Relaxed structures: Ga2AlSb3

In Ga2AlSb3, every Sb atom was replaced by N, P or As. Each began in the structure of Ga2AlSb3, and the atoms and the lattice relaxed within its symmetry.

Ga2AlP3 (I-4m2), relaxed in PBE (GPAW):
{"group": "I-4m2", "cell": {"a": 3.917, "c": 16.569}, "sites": [["Al", "2b", 0, 0, 0.5], ["Ga", "4e", 0, 0, 0.1663], ["P", "2c", 0, 0.5, 0.25], ["P", "4f", 0, 0.5, 0.5822]]}
